Computed properties of Hf2NbC3 (I4/mmm)

The starting structure is that of HfC (Fm-3m), with 1/3 of the Hf replaced by Nb in one ordered arrangement.

r2SCAN: meta-GGA DFT (VASP), gave the structure
PBEsol: plane-wave DFT (VASP), relaxed for itself
PET-OMAD-S: machine-learned potential, relaxed for itself

Computing times, on virtual CPUs of a shared AMD EPYC server
Method | k-points | One run
r2SCAN (VASP) | 12×12×12 | not given
r2SCAN (GPAW) | 12×12×12 | 11 min on 8 CPUs
PBEsol (VASP) | 12×12×12 | not given
MVS (VASP) | 12×12×12 | not given
HSE06 (VASP) | 12×12×12 | not given
PET-OMAD-S | n/a | under 1 s on 1 CPU
One run is the wall time to compute the 6-atom cell from scratch, at fixed geometry with those k-points, plus any analysis of its bands, orbitals and charges, which differs between methods. HSE06 (VASP) takes its exact exchange from every second k-point along each axis.

The formation energy's elemental references include diamond-cubic C. The density of states is a broadened average over interpolated bands, and can be 20% or more from the value at the Fermi level itself.

Property | r2SCAN | PBEsol | PET-OMAD-S
Formation energy (eV/atom) | −1.032 | −0.911 | −0.910
Volume per atom (Å³) | 12.00 | 11.77 | 11.79
Bulk modulus (GPa) | n/a | 277 | 247
Density of states at E_F (states/eV per atom) | 0.22 | 0.24 | n/a
Shear modulus (GPa) | n/a | 210 | 165
Debye temperature from elasticity (K) | n/a | 620 | 551
Highest phonon at Γ (cm⁻¹) | n/a | 657 | 655

It has no band gap in r2SCAN, and the states at the Fermi level are mainly Nb d, Hf d and C p. It has none in HSE06 either.

At 0 K, PBEsol finds no imaginary vibration at the zone centre.

The crystal is tetragonal (I4/mmm). Its primitive cell in JSON:
{"lattice_angstrom": [[-3.2411, 0.0, 0.0], [0.0, 3.2411, 0.0], [1.6205, -1.6205, -6.8534]], "species": ["C", "C", "C", "Nb", "Hf", "Hf"], "fractional": [[0.336, 0.336, 0.6719], [0.0, 0.0, 0.0], [0.664, 0.664, 0.3281], [0.5, 0.5, 0.0], [0.166, 0.166, 0.332], [0.834, 0.834, 0.668]]}